Computed properties of InSiCN (P3m1)

InSiCN was modelled from AlSiCN (P3m1) by replacing Al by In.

r2SCAN: meta-GGA DFT (VASP), gave the structure
HSE06: hybrid DFT (VASP), relaxed for itself

Computing times, on virtual CPUs of a shared Intel Xeon server
Method | k-points | One run
r2SCAN (VASP) | 11×11×6 | not given
SCAN (GPAW) | 11×11×6 | 3.1 min on 2 CPUs
TM (VASP) | 11×11×6 | not given
M06-HF (VASP) | 6×6×3 | not given
HSE06 (VASP) | 5×5×3 | not given
RPA@r2SCAN (VASP) | n/a | not given
One run is the wall time to compute the 4-atom cell from scratch, at fixed geometry with those k-points, plus any analysis of its bands, orbitals and charges, which differs between methods. Semilocal runs correct the energies, forces and stresses of HSE06 (VASP) for a coarse k-mesh, and a single run's time leaves them out. The RPA's time for a cell covers about twenty starts of its program, on the primitive cell and several k-meshes, which count as one run.

The formation energy's elemental references include diamond-cubic C. A mobility here is the drift mobility that phonons alone allow, with no impurities, defects or alloy disorder; a Hall mobility can be 0.6 to 2 times that. It is from the Boltzmann equation at the r2SCAN geometry, with bands fitted to a separate HSE06 run and spin–orbit coupling added. The phonons and couplings are PBEsol's, as the program for them takes no meta-GGA. The phonons are adjusted to match the speeds of sound and zone-centre vibrations of r2SCAN (VASP), and PBEsol's permittivity is lowered by a rule tuned to measured ones. In tests with r2SCAN the mobility was 0.7 to 1.2 times the highest measured one for the purest crystals (Si, Ge, GaAs and InP). Across 33 crystals this ratio was typically 1.3, as it was with PBEsol, and between 0.8 and 5 in four cases out of five. A change of under about 10% can be numerical. The HSE06 k-mesh is coarse, which can put its gap about 0.05 eV off.

{"space_group": "P3m1 (No. 156)", "abc_angstrom": [3.256, 3.256, 5.494], "angles": [90, 90, 120], "sites": [["C", "1a", 0, 0, 0.5846], ["N", "1b", 0.3333, 0.6667, 0.1658], ["In", "1a", 0, 0, 0.9867], ["Si", "1b", 0.3333, 0.6667, 0.4843]]}

Method | Band gap (eV) | Formation energy (eV/atom) | Volume per atom (Å³) | Electron mobility at 300 K (mean over directions), in cm²/(V s)
r2SCAN | 1.93 | −0.197 | 12.61 | 834
HSE06 | 2.72 | −0.095 | 12.52 | n/a

In r2SCAN the gap is direct; the valence edge is mainly N p and C p; the conduction edge is mainly In s and N s. M06-HF typically makes a semiconductor's gap 4.5 eV too wide. The hybrid M06-HF in the program VASP disagrees on the band gap, giving 8.51 eV.

At 0 K, r2SCAN finds no imaginary vibration at the zone centre. The RPA's numerical error is about 5 meV per atom in a crystal with a clear gap and 15 in one without, or at times three times that, so it doesn't resolve smaller differences. In RPA@r2SCAN (VASP), at the r2SCAN geometry, this crystal's formation energy from the elements is −0.147 eV/atom.